Crystal record: Y2GaSn2 (Immm)

Y2GaSn2 was built from Y2GaGe2 (Immm) by replacing Ge by Sn.

Method
r2SCAN: meta-GGA DFT (our DFT code), gave the structure
HSE06: hybrid DFT (our DFT code), at the r2SCAN geometry
PBEsol: plane-wave DFT (our DFT code), relaxed for itself
PET-OMat-S: machine-learned potential, relaxed for itself

Computing times, on virtual CPUs of a shared AMD EPYC server
Method | k-points | One run
r2SCAN (our DFT code) | 11×11×11 | 2.2 min on 2 CPUs
r2SCAN (VASP) | 11×11×11 | not given
PBEsol (our DFT code) | 11×11×11 | 89 s on 2 CPUs
r2SCAN+D3(BJ) (our DFT code) | 11×11×11 | 82 s on 1 CPU
MS0 (VASP) | 11×11×11 | not given
HSE06 (our DFT code) | 10×10×10 | 2.5 min on 12 CPUs
HISS (our DFT code) | 10×10×10 | 2.3 min on 12 CPUs
PET-OMat-S | n/a | under 1 s on 1 CPU
One run is the wall time to compute the 5-atom cell from scratch, at fixed geometry with those k-points, plus any analysis of its bands, orbitals and charges, which differs between methods.

HSE06 tends to make a metal's bands too wide and its moments too large, so a GGA is often nearer to measurement. The density of states is a broadened average over interpolated bands, and can be 20% or more from the value at the Fermi level itself.

Structure
The crystal is orthorhombic (Immm). Its primitive cell in extended XYZ format, in Å:
5
Lattice="-2.0671 3.4487 4.476 2.0671 -3.4487 4.476 2.0669 3.4487 -4.476" pbc="T T T"
Ga 2.067 0 0
Sn 0 1.99 0
Sn 0 4.907 0
Y 0 0 2.451
Y 0 0 6.501

Properties
Property | Method and value
Formation energy (eV/atom) | r2SCAN gives −0.678, PBEsol gives −0.676, PET-OMat-S gives −0.600
Volume per atom (Å³) | r2SCAN gives 25.53, PBEsol gives 24.68, PET-OMat-S gives 25.82
Bulk modulus (GPa) | PET-OMat-S gives 61
Density of states within 0.4 eV of E_F (states/eV per atom) | r2SCAN gives 0.48, HSE06 gives 0.42, PBEsol gives 0.52

It has no band gap in r2SCAN, and the states at the Fermi level are mainly Y d and Sn p. It has none in HSE06 or HISS either.

Stability
At 0 K, PET-OMat-S finds a vibration that is very soft or unstable.